Computed properties of Au9Ag2NiIn3 (P3m1)

Au9Ag2NiIn3 was derived from Au9Ag2CuIn3 (P3m1; itself made from Au3In2 by substitution) by replacing Cu by Ni.

How was it computed?
PBE: plane-wave DFT (GPAW), gave the structure
MACE-MPA-0: machine-learned potential, relaxed for itself

Computing times, on virtual CPUs of a shared server
Method | k-points | One run
PBE (GPAW) | 7×7×2 | 2.3 min on 8 CPUs
MACE-MPA-0 | n/a | under 1 s on 1 CPU
One run is the wall time to compute the 15-atom cell from scratch, at fixed geometry with those k-points, plus any analysis of its bands, orbitals and charges, which differs between methods.

An atom moved by 1.8 Å as the cell relaxed, so its bonds may not be those that it was built with. The density of states is a broadened average over interpolated bands, and can be 20% or more from the value at the Fermi level itself. The properties listed below are for a state with no moment on Ni.

What does the calculation predict?
Method | Formation energy (eV/atom) | Volume per atom (Å³) | Density of states within 0.4 eV of E_F (states/eV per atom)
PBE | −0.027 | 20.53 | 0.43
MACE-MPA-0 | −0.020 | 20.60 | n/a

It has no band gap in PBE.

What is known of its stability?
At 0 K, MACE-MPA-0 finds almost no stiffness against one strain.

Where are the atoms?
The crystal is trigonal (P3m1). Its primitive cell in extended XYZ format, in Å:
15
Lattice="4.5503 0 0 -2.2752 3.9407 0 0 0 17.1697" pbc="T T T"
Ni 0 2.627 9.699
Ag 2.275 1.314 7.98
Ag 2.275 1.314 13.451
In 2.275 1.314 2.062
In 0 2.627 4.072
In 0 2.627 15.068
Au 2.275 1.314 4.928
Au 0 2.627 1.193
Au 0 0 0.097
Au 2.275 1.314 10.719
Au 0 2.627 7.062
Au 0 0 6.079
Au 2.275 1.314 16.198
Au 0 2.627 12.247
Au 0 0 9.331